Relaxed structures: Ba2MnReSb4

A uniaxial stress strained Ba2MnReSb4 along [110]. Positive strain is tensile. The atoms and the rest of the lattice relaxed, so that the only stress is the imposed one.

Ba2MnReSb4 (I-4m2), -0.75% uniaxial strain along [110], spin-polarized, relaxed in PBE (VASP):
{"group": "F222", "cell": {"a": 6.089, "b": 6.137, "c": 25.074}, "sites": [["Ba", "8g", 0, 0, 0.114], ["Mn", "4d", 0.25, 0.25, 0.75], ["Re", "4c", 0.25, 0.25, 0.25], ["Sb", "8g", 0, 0, 0.3139], ["Sb", "8h", 0.25, 0.25, 0.0008]]}

Ba2MnReSb4 (I-4m2), +0.75% uniaxial strain along [110], spin-polarized, relaxed in PBE (VASP):
{"group": "F222", "cell": {"a": 6.133, "b": 6.181, "c": 24.905}, "sites": [["Ba", "8g", 0, 0, 0.1145], ["Mn", "4c", 0.25, 0.25, 0.25], ["Re", "4d", 0.25, 0.25, 0.75], ["Sb", "8g", 0, 0, 0.3136], ["Sb", "8h", 0.25, 0.25, 0.5008]]}

Ba2MnReSb4 (I-4m2), +1.5% uniaxial strain along [110], spin-polarized, relaxed in PBE (VASP):
{"group": "F222", "cell": {"a": 6.131, "b": 6.227, "c": 24.824}, "sites": [["Ba", "8g", 0, 0, 0.1147], ["Mn", "4c", 0.25, 0.25, 0.25], ["Re", "4d", 0.25, 0.25, 0.75], ["Sb", "8g", 0, 0, 0.3134], ["Sb", "8h", 0.25, 0.25, 0.5008]]}

Ba2MnReSb4 (I-4m2), +1.5% uniaxial strain along [110], other dimensions held, spin-polarized, relaxed in PBE (VASP):
{"group": "F222", "cell": {"a": 6.135, "b": 6.227, "c": 24.99}, "sites": [["Ba", "8g", 0, 0, 0.1145], ["Mn", "4c", 0.25, 0.25, 0.25], ["Re", "4d", 0.25, 0.25, 0.75], ["Sb", "8g", 0, 0, 0.3132], ["Sb", "8h", 0.25, 0.25, 0.5008]]}
